Cu2FI (R-3m)

This crystal was built from Ag2FBr (R-3m; itself made from AgBr by substitution) by replacing Br by I, then replacing Ag by Cu.

How was it computed?
PBE: plane-wave DFT (Quantum ESPRESSO), gave the structure

Computing times, on virtual CPUs of a shared server
Method | k-points | One run
PBE (Quantum ESPRESSO) | 10×10×10 | 2.1 min on 2 CPUs
One run is the wall time to compute the 4-atom cell from scratch, at fixed geometry with those k-points, plus any analysis of its bands, orbitals and charges, which differs between methods.

A machine-learned potential finds that this structure, once disturbed, distorts and gains at least 215 meV per atom. The formation energy's elemental references include the I2 molecule.

Where are the atoms?
data_Cu2FI
_symmetry_space_group_name_H-M 'R-3m'
_symmetry_Int_Tables_number 166
_cell_length_a 4.082
_cell_length_b 4.082
_cell_length_c 13.72
_cell_angle_alpha 90
_cell_angle_beta 90
_cell_angle_gamma 120
loop_
_atom_site_label
_atom_site_fract_x
_atom_site_fract_y
_atom_site_fract_z
F1 0 0 0.5
I1 0 0 0
Cu1 0 0 0.2099

What does the calculation predict?
Method | Formation energy (eV/atom) | Volume per atom (Å³)
PBE | −0.378 | 16.50

It has no band gap in PBE. The machine-learned potential SevenNet-0 has no result, as it relaxes the parent to another structure.